Relaxed structures: InGa3O6

Biaxial strain was applied to InGa3O6 in the (010) plane. Positive strain is tensile. Indices refer to the conventional cell of the ordered crystal (Cm). The atoms and the rest of the lattice relaxed, so that the only stress is the imposed one.

InGa3O6 (Cm), -0.5% biaxial strain in the (010) plane, relaxed in PBEsol (VASP):
{"group": "Cm", "cell": {"a": 11.407, "b": 3.18, "c": 6.716, "beta": 108.49}, "sites": [["Ga", "2a", 0.1093, 0, 0.8213], ["Ga", "2a", 0.144, 0.5, 0.3992], ["Ga", "2a", 0.3492, 0, 0.6832], ["In", "2a", 0.3567, 0.5, 0.163], ["O", "2a", 0.0234, 0.5, 0.7514], ["O", "2a", 0.1594, 0, 0.5687], ["O", "2a", 0.2137, 0, 0.0893], ["O", "2a", 0.3168, 0.5, 0.4564], ["O", "2a", 0.3388, 0.5, 0.8414], ["O", "2a", 0.4887, 0, 0.2261]]}

InGa3O6 (Cm), +0.5% biaxial strain in the (010) plane, relaxed in PBEsol (VASP):
{"group": "Cm", "cell": {"a": 11.521, "b": 3.169, "c": 6.783, "beta": 108.49}, "sites": [["Ga", "2a", 0.1083, 0, 0.8205], ["Ga", "2a", 0.1427, 0.5, 0.4042], ["Ga", "2a", 0.3494, 0, 0.6826], ["In", "2a", 0.3559, 0.5, 0.1612], ["O", "2a", 0.0228, 0.5, 0.7488], ["O", "2a", 0.1605, 0, 0.5728], ["O", "2a", 0.2153, 0, 0.0826], ["O", "2a", 0.3136, 0.5, 0.4534], ["O", "2a", 0.3431, 0.5, 0.8419], ["O", "2a", 0.4886, 0, 0.2321]]}

InGa3O6 (Cm), +1% biaxial strain in the (010) plane, relaxed in PBEsol (VASP):
{"group": "Cm", "cell": {"a": 11.579, "b": 3.163, "c": 6.817, "beta": 108.49}, "sites": [["Ga", "2a", 0.1082, 0, 0.8201], ["Ga", "2a", 0.1423, 0.5, 0.406], ["Ga", "2a", 0.3495, 0, 0.6823], ["In", "2a", 0.3556, 0.5, 0.1604], ["O", "2a", 0.0226, 0.5, 0.7482], ["O", "2a", 0.1608, 0, 0.5743], ["O", "2a", 0.216, 0, 0.0799], ["O", "2a", 0.3123, 0.5, 0.4522], ["O", "2a", 0.3444, 0.5, 0.8419], ["O", "2a", 0.4886, 0, 0.2345]]}

InGa3O6 (Cm), +1% biaxial strain in the (010) plane, other dimensions held, relaxed in PBEsol (VASP):
{"group": "Cm", "cell": {"a": 11.579, "b": 3.175, "c": 6.817, "beta": 108.49}, "sites": [["Ga", "2a", 0.1074, 0, 0.82], ["Ga", "2a", 0.142, 0.5, 0.4073], ["Ga", "2a", 0.3495, 0, 0.6824], ["In", "2a", 0.3554, 0.5, 0.1601], ["O", "2a", 0.0226, 0.5, 0.7472], ["O", "2a", 0.1611, 0, 0.575], ["O", "2a", 0.2163, 0, 0.0786], ["O", "2a", 0.3117, 0.5, 0.4517], ["O", "2a", 0.3459, 0.5, 0.8421], ["O", "2a", 0.4882, 0, 0.2357]]}
